Crystal record: Ba2CaCdTi2Se8 (Pm)

Ba2CaCdTi2Se8 was modelled from BaSrTiSe4 (P21/m) by replacing Sr by Cd, then replacing 50% of the Cd by Ca in an ordered pattern.

Method
GPAW relaxed the cell in PBEsol, with GPAW's PBE PAW data sets, plane waves to 550 eV, Gaussian smearing of 0.02 eV. That geometry also served for the hybrid HSE06 (VASP). A copy was also relaxed with the machine-learned potential PET-OMat-S+D3(BJ).

Computing times, on virtual CPUs of a shared Intel Xeon server
Method | k-points | One run
PBEsol (GPAW) | 4×4×3 | 3.4 min on 4 CPUs
r2SCAN (VASP) | 4×4×3 | not given
v2-sregTM (VASP) | 4×4×3 | not given
MN15 (VASP) | 3×2×2 | not given
HSE06 (VASP) | 3×2×2 | not given
PET-OMat-S+D3(BJ) | n/a | under 1 s on 1 CPU
One run is the wall time to compute the 14-atom cell from scratch, at fixed geometry with those k-points, plus any analysis of its bands, orbitals and charges, which differs between methods.

A machine-learned potential finds that this structure, once disturbed, distorts and gains at least 25 meV per atom.

Structure
The crystal is monoclinic, Pm (No. 6), with a = 6.538 Å, b = 7.001 Å, c = 8.797 Å, β = 107.2°. Its sites are Ti 1b (0.714, 1/2, 0.813), 1a (0.278, 0, 0.179); Se 1b (0.925, 1/2, 0.081), 1a (0.040, 0, 0.920), 1b (0.907, 1/2, 0.624), 1a (0.111, 0, 0.384), 2c (0.471, 0.240, 0.763), 2c (0.530, 0.257, 0.223); Ca 1b (0.273, 1/2, 0.943); Cd 1a (0.759, 0, 0.088); Ba 1b (0.254, 1/2, 0.432), 1a (0.737, 0, 0.564).

Properties
Property | Method and value
Band gap (eV) | PBEsol gives 1.12, HSE06 gives 2.15
Formation energy (eV/atom) | PBEsol gives −1.340, PET-OMat-S+D3(BJ) gives −1.351
Volume per atom (Å³) | PBEsol gives 27.47, PET-OMat-S+D3(BJ) gives 27.73
Harmonic-mean electron mass (m_e) | PBEsol gives 1.550

In PBEsol the gap is indirect; the valence edge is mainly Se p; the conduction edge is mainly Ti d. MN15 typically makes a semiconductor's gap 1.1 eV too wide. The hybrid MN15 in the program VASP disagrees on the band gap, giving 3.58 eV.

Stability
At 0 K, PET-OMat-S+D3(BJ) finds a vibration that is very soft or unstable.